Relaxed structures: Si2CGe

One point defect at a time was put into Si2CGe: Ge-on-C antisite (site 1 of 2); Si-on-Ge antisite (site 1 of 2); Li interstitial. The perfect cell has 32 atoms. Its lattice was held, and the atoms relaxed.

Si2CGe (R3m), relaxed in LDA (GPAW):
{"group": "R3m", "cell": {"a": 3.377, "c": 35.561}, "sites": [["C", "3a", 0, 0, 0.0545], ["C", "3a", 0, 0, 0.3195], ["Ge", "3a", 0, 0, 0.5674], ["Ge", "3a", 0, 0, 0.8027], ["Si", "3a", 0, 0, 0.0014], ["Si", "3a", 0, 0, 0.2666], ["Si", "3a", 0, 0, 0.502], ["Si", "3a", 0, 0, 0.7358]]}

A neutral Ge-on-C antisite (site 1 of 2) in Si2CGe (R3m), 32-atom cell, relaxed in LDA (GPAW):
{"group": "R3m", "cell": {"a": 6.754, "c": 35.561}, "sites": [["C", "3a", 0, 0, 0.4445], ["C", "9b", 0.0028, 0.5014, 0.4437], ["C", "9b", 0.1683, 0.3367, 0.5122], ["Ge", "3a", 0, 0, 0.186], ["Ge", "3a", 0, 0, 0.699], ["Ge", "3a", 0, 0, 0.9312], ["Ge", "9b", 0.002, 0.501, 0.6966], ["Ge", "9b", 0.1812, 0.3624, 0.2679], ["Si", "3a", 0, 0, 0.2494], ["Si", "3a", 0, 0, 0.4976], ["Si", "3a", 0, 0, 0.7631], ["Si", "3a", 0, 0, 0.9967], ["Si", "9b", 0.0015, 0.5007, 0.7633], ["Si", "9b", 0.0309, 0.5155, 0.4965], ["Si", "9b", 0.1675, 0.335, 0.5648], ["Si", "9b", 0.1705, 0.341, 0.3326]]}

A neutral Si-on-Ge antisite (site 1 of 2) in Si2CGe (R3m), 32-atom cell, relaxed in LDA (GPAW):
{"group": "R3m", "cell": {"a": 6.754, "c": 35.561}, "sites": [["C", "3a", 0, 0, 0.6807], ["C", "3a", 0, 0, 0.9454], ["C", "9b", 0.0005, 0.5003, 0.6807], ["C", "9b", 0.1667, 0.3334, 0.2789], ["Ge", "3a", 0, 0, 0.1971], ["Ge", "9b", 0.0044, 0.5022, 0.1971], ["Ge", "9b", 0.1674, 0.3349, 0.7662], ["Si", "3a", 0, 0, 0.2641], ["Si", "3a", 0, 0, 0.4315], ["Si", "3a", 0, 0, 0.4961], ["Si", "3a", 0, 0, 0.7336], ["Si", "3a", 0, 0, 0.9987], ["Si", "9b", 0.0007, 0.5004, 0.2641], ["Si", "9b", 0.0016, 0.5008, 0.4982], ["Si", "9b", 0.1667, 0.3334, 0.3321], ["Si", "9b", 0.1693, 0.3385, 0.067]]}

A neutral Li interstitial in Si2CGe (R3m), 32-atom cell, relaxed in LDA (GPAW):
{"group": "R3m", "cell": {"a": 6.754, "c": 35.561}, "sites": [["C", "3a", 0, 0, 0.6803], ["C", "3a", 0, 0, 0.947], ["C", "9b", 0.1673, 0.3345, 0.2786], ["C", "9b", 0.1675, 0.335, 0.0137], ["Ge", "3a", 0, 0, 0.199], ["Ge", "3a", 0, 0, 0.4334], ["Ge", "9b", 0.167, 0.334, 0.765], ["Ge", "9b", 0.1743, 0.3487, 0.5296], ["Li", "3a", 0, 0, 0.5651], ["Si", "3a", 0, 0, 0.0003], ["Si", "3a", 0, 0, 0.265], ["Si", "3a", 0, 0, 0.4986], ["Si", "3a", 0, 0, 0.733], ["Si", "9b", 0.167, 0.334, 0.3319], ["Si", "9b", 0.1683, 0.3366, 0.0664], ["Si", "9b", 0.1725, 0.3451, 0.83], ["Si", "9b", 0.1733, 0.3466, 0.5988]]}
